Crystal record: CsK3Hg4Sb4 (P2/m)

The starting structure is that of KHgSb (P6_3/mmc), with 1/4 of the K replaced by Cs in one ordered arrangement.

Quantum ESPRESSO relaxed the cell in PBE, with SPMS 1.0 norm-conserving PBE pseudopotentials, cutoffs of 50 Ry for the orbitals and 200 Ry for the density, and Gaussian smearing of 0.02 eV. A copy was also relaxed with the machine-learned potential SevenNet-0+D3(BJ).

Computing times, on virtual CPUs of a shared server
Method | k-points | One run
PBE (Quantum ESPRESSO) | 3×6×3 | 4.5 min on 8 CPUs
SCAN (VASP) | 3×6×3 | not given
SevenNet-0+D3(BJ) | n/a | under 1 s on 1 CPU
One run is the wall time to compute the 12-atom cell from scratch, at fixed geometry with those k-points, plus any analysis of its bands, orbitals and charges, which differs between methods.

Method | Formation energy (eV/atom) | Bulk modulus (GPa) | Shear modulus (GPa)
PBE | −0.374 | n/a | n/a
SevenNet-0+D3(BJ) | −0.371 | 21 | 8

At 0 K, local-orbital PBEsol+D3 in the program SIESTA finds a vibration that is very soft or unstable.

The crystal is monoclinic (P2/m). Its primitive cell in POSCAR format:
CsK3Hg4Sb4
1.0
8.5034 0 -0.0163
0 4.9081 0
-0.0194 0 10.8683
K Sb Cs Hg
3 4 1 4
Direct
0 0 0
0 0 0.5
0.5 0.5 0.5
0.8365 0.5 0.7486
0.1635 0.5 0.2514
0.333 0 0.7391
0.667 0 0.2609
0.5 0.5 0
0.1668 0.5 0.7291
0.8332 0.5 0.2709
0.6681 0 0.7316
0.3319 0 0.2684